Computed properties of C10H8Br2I2Sb2Pt (P-1)

C10H8Br2I2Sb2Pt was derived from C10H8Br2Cl2N2Pt (P-1) by replacing N by Sb, then replacing Cl by I.

Method
Our DFT code relaxed the cell in r2SCAN+D3(BJ), with our DFT code's soft PAW datasets, plane waves to 500 eV, Gaussian smearing of 0.1 eV. A copy was also relaxed with rVV10 (our DFT code).

Computing times, on virtual CPUs of a shared AMD EPYC server
Method | k-points | One run
r2SCAN+D3(BJ) (our DFT code) | 8×4×3 | 2.7 min on 2 CPUs
r2SCAN+D3(BJ) (VASP) | 8×4×3 | not given
rVV10 (our DFT code) | 8×4×3 | 98 s on 2 CPUs
r2SCAN (our DFT code) | 8×4×3 | 76 s on 2 CPUs
HSE06+D3(BJ) (our DFT code) | 8×4×3 | 2.1 min on 8 CPUs
HSE03+SOC (our DFT code) | 4×2×2 | 8.5 min on 6 CPUs
One run is the wall time to compute the 25-atom cell from scratch, at fixed geometry with those k-points, plus any analysis of its bands, orbitals and charges, which differs between methods.

An atom moved by 0.9 Å as the cell relaxed, so its bonds may not be those that it was built with. The cell's proportions changed by 25% as it relaxed. The relaxed crystal lies within 0.1 Å of the higher symmetry C2/m. In a test of crystals so near a higher symmetry, about one in twenty had stopped over 1 meV per atom short of its minimum. The formation energy's elemental references include the Br2 molecule, diamond-cubic C and the I2 molecule.

Properties
Formation energy (eV/atom): r2SCAN+D3(BJ) gives 0.049, rVV10 gives 0.018
Volume per atom (Å³): r2SCAN+D3(BJ) gives 15.76, rVV10 gives 16.11
Bulk modulus (GPa): rVV10 gives 21
Shear modulus (GPa): rVV10 gives 6

It has no band gap in r2SCAN+D3(BJ). It has none in HSE06+D3(BJ) either.

Stability
At 0 K, rVV10 finds no imaginary vibration at the zone centre. In r2SCAN+D3(BJ) it is unstable against its elements.

Structure
The crystal is triclinic, P-1 (No. 2), with a = 4.038 Å, b = 8.514 Å, c = 11.752 Å, α = 82.0°, β = 80.2°, γ = 90.0°. Its sites are H 2i (0.336, 0.006, 0.3314), 2i (0.271, 0.511, 0.4565), 2i (0.361, 0.407, 0.2799), 2i (0.459, 0.554, 0.0870); C 2i (0.652, 0.112, 0.6923), 2i (0.305, 0.757, 0.3911), 2i (0.311, 0.596, 0.3781), 2i (0.365, 0.536, 0.2721), 2i (0.421, 0.618, 0.1612); Sb 2i (0.435, 0.861, 0.1336); I 2i (0.939, 0.242, 0.1232); Br 2i (0.777, 0.204, 0.4482); Pt 1a (0, 0, 0).